Relaxed structures: CdHgTe2

In CdHgTe2, every Te atom was replaced by S or Se. Each began in the structure of CdHgTe2, and the atoms and the lattice relaxed within its symmetry.

CdHgTe2 (I-42d), relaxed in LDA (GPAW):
{"group": "I-42d", "cell": {"a": 6.406, "c": 12.825}, "sites": [["Cd", "4b", 0, 0, 0.5], ["Hg", "4a", 0, 0, 0], ["Te", "8d", 0.2476, 0.75, 0.625]]}

CdHgTe2 (I-42d), relaxed in PBEsol+D3(BJ) (SIESTA):
{"group": "I-42d", "cell": {"a": 6.465, "c": 12.99}, "sites": [["Cd", "4b", 0, 0, 0.5], ["Hg", "4a", 0, 0, 0], ["Te", "8d", 0.2482, 0.75, 0.625]]}

CdHgS2 (I-42d), relaxed in PBEsol+D3(BJ) (SIESTA):
{"group": "I-42d", "cell": {"a": 5.823, "c": 11.695}, "sites": [["Cd", "4b", 0, 0, 0.5], ["Hg", "4a", 0, 0, 0], ["S", "8d", 0.2458, 0.75, 0.625]]}

CdHgSe2 (I-42d), relaxed in PBEsol+D3(BJ) (SIESTA):
{"group": "I-42d", "cell": {"a": 6.086, "c": 12.274}, "sites": [["Cd", "4b", 0, 0, 0.5], ["Hg", "4a", 0, 0, 0], ["Se", "8d", 0.2464, 0.75, 0.625]]}
